Relaxed structures: NbNi2Al8

Biaxial strain was applied to NbNi2Al8 in the (100) plane. Positive strain is tensile. Indices refer to the conventional cell of the ordered crystal (Immm). The atoms and the rest of the lattice relaxed, so that the only stress is the imposed one.

NbNi2Al8 (Immm), relaxed in r2SCAN:
{"group": "Immm", "cell": {"a": 3.846, "b": 7.171, "c": 11.771}, "sites": [["Al", "4h", 0, 0.1929, 0.5], ["Al", "4j", 0, 0.5, 0.3402], ["Al", "8l", 0, 0.28, 0.1635], ["Nb", "2a", 0, 0, 0], ["Ni", "4i", 0, 0, 0.3018]]}

NbNi2Al8 (Immm), relaxed in PBEsol:
{"group": "Immm", "cell": {"a": 3.833, "b": 7.158, "c": 11.798}, "sites": [["Al", "4h", 0, 0.1922, 0.5], ["Al", "4j", 0, 0.5, 0.3406], ["Al", "8l", 0, 0.2806, 0.163], ["Nb", "2a", 0, 0, 0], ["Ni", "4i", 0, 0, 0.3012]]}

NbNi2Al8 (Immm), relaxed in r2SCAN+rVV10:
{"group": "Immm", "cell": {"a": 3.843, "b": 7.161, "c": 11.739}, "sites": [["Al", "4h", 0, 0.1927, 0.5], ["Al", "4j", 0, 0.5, 0.3403], ["Al", "8l", 0, 0.2803, 0.1634], ["Nb", "2a", 0, 0, 0], ["Ni", "4i", 0, 0, 0.3015]]}

NbNi2Al8 (Immm), relaxed in HSE06:
{"group": "Immm", "cell": {"a": 3.829, "b": 7.195, "c": 11.816}, "sites": [["Al", "4h", 0, 0.1931, 0.5], ["Al", "4j", 0, 0.5, 0.3403], ["Al", "8l", 0, 0.2798, 0.1634], ["Nb", "2a", 0, 0, 0], ["Ni", "4i", 0, 0, 0.3011]]}

NbNi2Al8 (Immm), +1.5% biaxial strain in the (100) plane, relaxed in r2SCAN:
{"group": "Immm", "cell": {"a": 3.8, "b": 7.278, "c": 11.95}, "sites": [["Al", "4h", 0, 0.1935, 0.5], ["Al", "4j", 0, 0.5, 0.3392], ["Al", "8l", 0, 0.2785, 0.1642], ["Nb", "2a", 0, 0, 0], ["Ni", "4i", 0, 0, 0.3022]]}

NbNi2Al8 (Immm), +1.5% biaxial strain in the (100) plane, relaxed in PBEsol:
{"group": "Immm", "cell": {"a": 3.785, "b": 7.266, "c": 11.975}, "sites": [["Al", "4h", 0, 0.1926, 0.5], ["Al", "4j", 0, 0.5, 0.3396], ["Al", "8l", 0, 0.2791, 0.1636], ["Nb", "2a", 0, 0, 0], ["Ni", "4i", 0, 0, 0.3018]]}

NbNi2Al8 (Immm), +1.5% biaxial strain in the (100) plane, relaxed in r2SCAN+rVV10:
{"group": "Immm", "cell": {"a": 3.797, "b": 7.267, "c": 11.917}, "sites": [["Al", "4h", 0, 0.1933, 0.5], ["Al", "4j", 0, 0.5, 0.3393], ["Al", "8l", 0, 0.2788, 0.1641], ["Nb", "2a", 0, 0, 0], ["Ni", "4i", 0, 0, 0.302]]}

NbNi2Al8 (Immm), +1.5% biaxial strain in the (100) plane, relaxed in HSE06:
{"group": "Immm", "cell": {"a": 3.784, "b": 7.301, "c": 11.998}, "sites": [["Al", "4h", 0, 0.1939, 0.5], ["Al", "4j", 0, 0.5, 0.3396], ["Al", "8l", 0, 0.2785, 0.164], ["Nb", "2a", 0, 0, 0], ["Ni", "4i", 0, 0, 0.3013]]}

NbNi2Al8 (Immm), +3% biaxial strain in the (100) plane, relaxed in r2SCAN:
{"group": "Immm", "cell": {"a": 3.753, "b": 7.385, "c": 12.126}, "sites": [["Al", "4h", 0, 0.1944, 0.5], ["Al", "4j", 0, 0.5, 0.3383], ["Al", "8l", 0, 0.2773, 0.1647], ["Nb", "2a", 0, 0, 0], ["Ni", "4i", 0, 0, 0.3027]]}

NbNi2Al8 (Immm), +3% biaxial strain in the (100) plane, relaxed in PBEsol:
{"group": "Immm", "cell": {"a": 3.737, "b": 7.373, "c": 12.152}, "sites": [["Al", "4h", 0, 0.1932, 0.5], ["Al", "4j", 0, 0.5, 0.3388], ["Al", "8l", 0, 0.278, 0.1641], ["Nb", "2a", 0, 0, 0], ["Ni", "4i", 0, 0, 0.3023]]}

NbNi2Al8 (Immm), +3% biaxial strain in the (100) plane, relaxed in r2SCAN+rVV10:
{"group": "Immm", "cell": {"a": 3.75, "b": 7.374, "c": 12.093}, "sites": [["Al", "4h", 0, 0.1941, 0.5], ["Al", "4j", 0, 0.5, 0.3384], ["Al", "8l", 0, 0.2775, 0.1646], ["Nb", "2a", 0, 0, 0], ["Ni", "4i", 0, 0, 0.3026]]}

NbNi2Al8 (Immm), +3% biaxial strain in the (100) plane, relaxed in HSE06:
{"group": "Immm", "cell": {"a": 3.737, "b": 7.409, "c": 12.176}, "sites": [["Al", "4h", 0, 0.195, 0.5], ["Al", "4j", 0, 0.5, 0.3388], ["Al", "8l", 0, 0.2776, 0.1644], ["Nb", "2a", 0, 0, 0], ["Ni", "4i", 0, 0, 0.3015]]}

NbNi2Al8 (Immm), +4.5% biaxial strain in the (100) plane, relaxed in r2SCAN:
{"group": "Immm", "cell": {"a": 3.707, "b": 7.493, "c": 12.303}, "sites": [["Al", "4h", 0, 0.1955, 0.5], ["Al", "4j", 0, 0.5, 0.3375], ["Al", "8l", 0, 0.2763, 0.1651], ["Nb", "2a", 0, 0, 0], ["Ni", "4i", 0, 0, 0.3031]]}

NbNi2Al8 (Immm), +4.5% biaxial strain in the (100) plane, relaxed in PBEsol:
{"group": "Immm", "cell": {"a": 3.69, "b": 7.481, "c": 12.329}, "sites": [["Al", "4h", 0, 0.1941, 0.5], ["Al", "4j", 0, 0.5, 0.338], ["Al", "8l", 0, 0.2771, 0.1645], ["Nb", "2a", 0, 0, 0], ["Ni", "4i", 0, 0, 0.3027]]}

NbNi2Al8 (Immm), +4.5% biaxial strain in the (100) plane, relaxed in r2SCAN+rVV10:
{"group": "Immm", "cell": {"a": 3.703, "b": 7.481, "c": 12.269}, "sites": [["Al", "4h", 0, 0.1951, 0.5], ["Al", "4j", 0, 0.5, 0.3376], ["Al", "8l", 0, 0.2765, 0.165], ["Nb", "2a", 0, 0, 0], ["Ni", "4i", 0, 0, 0.3032]]}

NbNi2Al8 (Immm), +4.5% biaxial strain in the (100) plane, relaxed in HSE06:
{"group": "Immm", "cell": {"a": 3.693, "b": 7.516, "c": 12.353}, "sites": [["Al", "4h", 0, 0.1964, 0.5], ["Al", "4j", 0, 0.5, 0.3383], ["Al", "8l", 0, 0.277, 0.1649], ["Nb", "2a", 0, 0, 0], ["Ni", "4i", 0, 0, 0.3015]]}

NbNi2Al8 (Immm), +4.5% biaxial strain in the (100) plane, other dimensions held, relaxed in r2SCAN:
{"group": "Immm", "cell": {"a": 3.847, "b": 7.493, "c": 12.303}, "sites": [["Al", "4h", 0, 0.1962, 0.5], ["Al", "4j", 0, 0.5, 0.3384], ["Al", "8l", 0, 0.2768, 0.1653], ["Nb", "2a", 0, 0, 0], ["Ni", "4i", 0, 0, 0.3003]]}

NbNi2Al8 (Immm), +4.5% biaxial strain in the (100) plane, other dimensions held, relaxed in PBEsol:
{"group": "Immm", "cell": {"a": 3.833, "b": 7.481, "c": 12.329}, "sites": [["Al", "4h", 0, 0.195, 0.5], ["Al", "4j", 0, 0.5, 0.339], ["Al", "8l", 0, 0.2777, 0.1647], ["Nb", "2a", 0, 0, 0], ["Ni", "4i", 0, 0, 0.2996]]}

NbNi2Al8 (Immm), +4.5% biaxial strain in the (100) plane, other dimensions held, relaxed in r2SCAN+rVV10:
{"group": "Immm", "cell": {"a": 3.843, "b": 7.481, "c": 12.269}, "sites": [["Al", "4h", 0, 0.1959, 0.5], ["Al", "4j", 0, 0.5, 0.3385], ["Al", "8l", 0, 0.277, 0.1651], ["Nb", "2a", 0, 0, 0], ["Ni", "4i", 0, 0, 0.3004]]}

NbNi2Al8 (Immm), +4.5% biaxial strain in the (100) plane, other dimensions held, relaxed in HSE06:
{"group": "Immm", "cell": {"a": 3.829, "b": 7.516, "c": 12.353}, "sites": [["Al", "4h", 0, 0.1969, 0.5], ["Al", "4j", 0, 0.5, 0.339], ["Al", "8l", 0, 0.2771, 0.1651], ["Nb", "2a", 0, 0, 0], ["Ni", "4i", 0, 0, 0.2986]]}
